Relaxed structures: LuVO4

In LuVO4, one V atom in 8 was replaced by Te or Au. All runs used one cell of 48 atoms, in which the atoms and the lattice relaxed.

Te substituting for V in LuVO4 (I41/amd), 1 in 8, spin-polarized, relaxed in HSE06:
{"group": "I-42m", "cell": {"a": 9.975, "c": 12.573}, "sites": [["Lu", "4c", 0, 0.5, 0], ["Lu", "4e", 0, 0, 0.2427], ["Lu", "8i", 0.248, 0.248, 0.8716], ["O", "8i", 0.0926, 0.0926, 0.9144], ["O", "8i", 0.0965, 0.0965, 0.3954], ["O", "8i", 0.1573, 0.1573, 0.7127], ["O", "8i", 0.1579, 0.1579, 0.2038], ["O", "16j", 0.0898, 0.4051, 0.8364], ["O", "16j", 0.1537, 0.3386, 0.5358], ["Te", "2b", 0, 0, 0.5], ["V", "2a", 0, 0, 0], ["V", "4d", 0, 0.5, 0.25], ["V", "8i", 0.2476, 0.2476, 0.6224]]}

Te substituting for V in LuVO4 (I41/amd), 1 in 8, spin-polarized, relaxed in PBEsol:
{"group": "I-42m", "cell": {"a": 9.933, "c": 12.51}, "sites": [["Lu", "4c", 0, 0.5, 0], ["Lu", "4e", 0, 0, 0.242], ["Lu", "8i", 0.2479, 0.2479, 0.8717], ["O", "8i", 0.0937, 0.0937, 0.9136], ["O", "8i", 0.0971, 0.0971, 0.393], ["O", "8i", 0.1562, 0.1562, 0.7142], ["O", "8i", 0.157, 0.157, 0.2046], ["O", "16j", 0.0903, 0.4036, 0.8375], ["O", "16j", 0.1522, 0.3391, 0.5347], ["Te", "2b", 0, 0, 0.5], ["V", "2a", 0, 0, 0], ["V", "4d", 0, 0.5, 0.25], ["V", "8i", 0.2471, 0.2471, 0.6224]]}

Te substituting for V in LuVO4 (I41/amd), 1 in 8, spin-polarized, relaxed in r2SCAN:
{"group": "I-42m", "cell": {"a": 9.946, "c": 12.586}, "sites": [["Lu", "4c", 0, 0.5, 0], ["Lu", "4e", 0, 0, 0.2425], ["Lu", "8i", 0.248, 0.248, 0.8717], ["O", "8i", 0.0934, 0.0934, 0.9139], ["O", "8i", 0.0968, 0.0968, 0.3943], ["O", "8i", 0.1565, 0.1565, 0.7137], ["O", "8i", 0.1571, 0.1571, 0.2044], ["O", "16j", 0.0903, 0.4041, 0.8371], ["O", "16j", 0.1526, 0.3391, 0.5353], ["Te", "2b", 0, 0, 0.5], ["V", "2a", 0, 0, 0], ["V", "4d", 0, 0.5, 0.25], ["V", "8i", 0.2474, 0.2474, 0.6225]]}

Te substituting for V in LuVO4 (I41/amd), 1 in 8, spin-polarized, relaxed in r2SCAN+rVV10:
{"group": "I-42m", "cell": {"a": 9.91, "c": 12.561}, "sites": [["Lu", "4c", 0, 0.5, 0], ["Lu", "4e", 0, 0, 0.2423], ["Lu", "8i", 0.248, 0.248, 0.8717], ["O", "8i", 0.0937, 0.0937, 0.9139], ["O", "8i", 0.0969, 0.0969, 0.3942], ["O", "8i", 0.1562, 0.1562, 0.7139], ["O", "8i", 0.1569, 0.1569, 0.2045], ["O", "16j", 0.0903, 0.4036, 0.8372], ["O", "16j", 0.1522, 0.339, 0.5351], ["Te", "2b", 0, 0, 0.5], ["V", "2a", 0, 0, 0], ["V", "4d", 0, 0.5, 0.25], ["V", "8i", 0.2472, 0.2472, 0.6225]]}

Au substituting for V in LuVO4 (I41/amd), 1 in 8, relaxed in HSE06:
{"group": "I-42m", "cell": {"a": 9.936, "c": 12.618}, "sites": [["Au", "2b", 0, 0, 0.5], ["Lu", "4c", 0, 0.5, 0], ["Lu", "4e", 0, 0, 0.2393], ["Lu", "8i", 0.2496, 0.2496, 0.3736], ["O", "8i", 0.0879, 0.0879, 0.3866], ["O", "8i", 0.094, 0.094, 0.9162], ["O", "8i", 0.1583, 0.1583, 0.203], ["O", "8i", 0.1586, 0.1586, 0.7167], ["O", "16j", 0.0907, 0.4056, 0.8364], ["O", "16j", 0.1508, 0.3356, 0.536], ["V", "2a", 0, 0, 0], ["V", "4d", 0, 0.5, 0.25], ["V", "8i", 0.2458, 0.2458, 0.6235]]}

Au substituting for V in LuVO4 (I41/amd), 1 in 8, relaxed in PBEsol:
{"group": "I-42m", "cell": {"a": 9.886, "c": 12.561}, "sites": [["Au", "2b", 0, 0, 0.5], ["Lu", "4c", 0, 0.5, 0], ["Lu", "4e", 0, 0, 0.2381], ["Lu", "8i", 0.249, 0.249, 0.3742], ["O", "8i", 0.0889, 0.0889, 0.3844], ["O", "8i", 0.0953, 0.0953, 0.9155], ["O", "8i", 0.1572, 0.1572, 0.7183], ["O", "8i", 0.1576, 0.1576, 0.2039], ["O", "16j", 0.0913, 0.4042, 0.8375], ["O", "16j", 0.1493, 0.3361, 0.5351], ["V", "2a", 0, 0, 0], ["V", "4d", 0, 0.5, 0.25], ["V", "8i", 0.2451, 0.2451, 0.6237]]}

Au substituting for V in LuVO4 (I41/amd), 1 in 8, relaxed in r2SCAN:
{"group": "I-42m", "cell": {"a": 9.901, "c": 12.635}, "sites": [["Au", "2b", 0, 0, 0.5], ["Lu", "4c", 0, 0.5, 0], ["Lu", "4e", 0, 0, 0.2387], ["Lu", "8i", 0.2492, 0.2492, 0.374], ["O", "8i", 0.089, 0.089, 0.3852], ["O", "8i", 0.0949, 0.0949, 0.9158], ["O", "8i", 0.1576, 0.1576, 0.7177], ["O", "8i", 0.1576, 0.1576, 0.2033], ["O", "16j", 0.0911, 0.4045, 0.8371], ["O", "16j", 0.1495, 0.3358, 0.5354], ["V", "2a", 0, 0, 0], ["V", "4d", 0, 0.5, 0.25], ["V", "8i", 0.2452, 0.2452, 0.6236]]}

Au substituting for V in LuVO4 (I41/amd), 1 in 8, relaxed in r2SCAN+rVV10:
{"group": "I-42m", "cell": {"a": 9.862, "c": 12.613}, "sites": [["Au", "2b", 0, 0, 0.5], ["Lu", "4c", 0, 0.5, 0], ["Lu", "4e", 0, 0, 0.2384], ["Lu", "8i", 0.249, 0.249, 0.3741], ["O", "8i", 0.0891, 0.0891, 0.385], ["O", "8i", 0.0953, 0.0953, 0.9158], ["O", "8i", 0.1572, 0.1572, 0.718], ["O", "8i", 0.1575, 0.1575, 0.2033], ["O", "16j", 0.091, 0.4039, 0.8372], ["O", "16j", 0.1488, 0.3356, 0.5354], ["V", "2a", 0, 0, 0], ["V", "4d", 0, 0.5, 0.25], ["V", "8i", 0.2449, 0.2449, 0.6237]]}
